Relaxed structures: PdTe

In PdTe, one Te atom in 16 was replaced by S or Se. All runs used one cell of 32 atoms, in which the atoms and the lattice relaxed.

S substituting for Te in PdTe (P63/mmc), 1 in 16, relaxed in r2SCAN (VASP):
{"group": "P-6m2", "cell": {"a": 8.303, "c": 11.486}, "sites": [["Pd", "2h", "1/3", "2/3", 0.1255], ["Pd", "2h", "1/3", "2/3", 0.3749], ["Pd", "6n", 0.3227, 0.1613, 0.1227], ["Pd", "6n", 0.3352, 0.1676, 0.3741], ["S", "1a", 0, 0, 0], ["Te", "1b", 0, 0, 0.5], ["Te", "2i", "2/3", "1/3", 0.2436], ["Te", "3j", 0.0006, 0.5003, 0], ["Te", "3k", 0.5007, 0.0014, 0.5], ["Te", "6n", 0.1656, 0.3311, 0.2489]]}

S substituting for Te in PdTe (P63/mmc), 1 in 16, relaxed in PBEsol (VASP):
{"group": "P-6m2", "cell": {"a": 8.256, "c": 11.226}, "sites": [["Pd", "2h", "1/3", "2/3", 0.1254], ["Pd", "2h", "1/3", "2/3", 0.375], ["Pd", "6n", 0.3208, 0.1604, 0.1226], ["Pd", "6n", 0.3354, 0.1677, 0.374], ["S", "1a", 0, 0, 0], ["Te", "1b", 0, 0, 0.5], ["Te", "2i", "2/3", "1/3", 0.2428], ["Te", "3j", 0.0003, 0.5001, 0], ["Te", "3k", 0.5008, 0.0016, 0.5], ["Te", "6n", 0.1658, 0.3316, 0.2491]]}

S substituting for Te in PdTe (P63/mmc), 1 in 16, relaxed in BEEF-vdW (VASP):
{"group": "P-6m2", "cell": {"a": 8.415, "c": 11.633}, "sites": [["Pd", "2h", "1/3", "2/3", 0.1254], ["Pd", "2h", "1/3", "2/3", 0.3751], ["Pd", "6n", 0.3217, 0.1608, 0.1228], ["Pd", "6n", 0.3355, 0.1677, 0.374], ["S", "1a", 0, 0, 0], ["Te", "1b", 0, 0, 0.5], ["Te", "2i", "2/3", "1/3", 0.2423], ["Te", "3j", 0.0006, 0.5003, 0], ["Te", "3k", 0.5009, 0.0018, 0.5], ["Te", "6n", 0.1658, 0.3317, 0.2492]]}

Se substituting for Te in PdTe (P63/mmc), 1 in 16, relaxed in BEEF-vdW (VASP):
{"group": "P-6m2", "cell": {"a": 8.442, "c": 11.63}, "sites": [["Pd", "2h", "1/3", "2/3", 0.1252], ["Pd", "2h", "1/3", "2/3", 0.3747], ["Pd", "6n", 0.3284, 0.1642, 0.124], ["Pd", "6n", 0.3342, 0.1671, 0.3746], ["Se", "1a", 0, 0, 0], ["Te", "1b", 0, 0, 0.5], ["Te", "2i", "2/3", "1/3", 0.246], ["Te", "3j", 0.0001, 0.5, 0], ["Te", "3k", 0.5003, 0.0007, 0.5], ["Te", "6n", 0.1659, 0.3319, 0.249]]}
